Relaxed structures: SrFeO3

In SrFeO3, every Fe atom was replaced by Zr, Ru or Sn. Each began in the structure of SrFeO3, and the atoms and the lattice relaxed within its symmetry.

SrRuO3 (Pm-3m), held on the lattice of SrFeO3, spin-polarized, relaxed in PBEsol (VASP):
{"group": "Pm-3m", "cell": {"a": 3.792}, "sites": [["O", "3c", 0, 0.5, 0.5], ["Ru", "1b", 0.5, 0.5, 0.5], ["Sr", "1a", 0, 0, 0]]}
